Relaxed structures: Li2TaNbO6

One point defect at a time was put into Li2TaNbO6: Li vacancy (site 1 of 2); Ta vacancy; H interstitial. The perfect cell has 40 atoms. Its lattice was held, and the atoms relaxed.

A neutral H interstitial in Li2TaNbO6 (R3), 40-atom cell, relaxed in PBEsol (VASP):
41
Lattice="5.1379 2.9664 -4.5976 5.1379 -2.9664 4.5976 0 -5.9328 -4.5976" pbc="T T T"
Nb 7.653 -4.385 -6.868
O 6.053 -4.638 -5.854
O 3.185 -2.903 -5.875
O 6.102 -1.277 -5.873
Li 5.111 -2.938 -5.191
Ta 5.085 -5.878 -4.574
Ta 10.231 -5.885 -4.612
Ta 7.643 -1.466 -4.573
O 6.731 -6.17 -3.58
O 1.569 -6.117 -3.551
O 4.468 -4.382 -3.572
O 9.538 -4.427 -3.563
O 1.512 -2.789 -3.588
O 6.666 -2.801 -3.598
O 4.179 -1.689 -3.574
O 7.049 0.068 -3.578
O 4.102 1.651 -3.637
Li 7.571 -4.46 -2.964
Li 2.544 -4.414 -2.965
Li 5.101 0.022 -2.975
Nb 10.188 -3.044 -2.361
Nb 7.699 -7.38 -2.283
Nb 5.111 -2.908 -2.249
H 1.309 -0.896 -2.139
O 0.79 -1.362 -1.39
O 3.194 -5.859 -1.289
O 6.143 -4.247 -1.301
O 3.499 -3.166 -1.253
O 5.768 -1.417 -1.279
O 3.558 0.182 -1.298
O 8.712 0.2 -1.314
O 6.082 -7.584 -1.219
O 8.64 -3.116 -1.209
Li 5.13 -5.863 -0.735
Li 7.695 -1.396 -0.691
Li 2.649 -1.502 -0.505
Ta 7.682 -4.436 0.016
O 4.158 -4.657 1.035
O 4.067 -1.279 0.983
O 6.958 -3.014 1.157
Li 4.943 -2.899 1.443
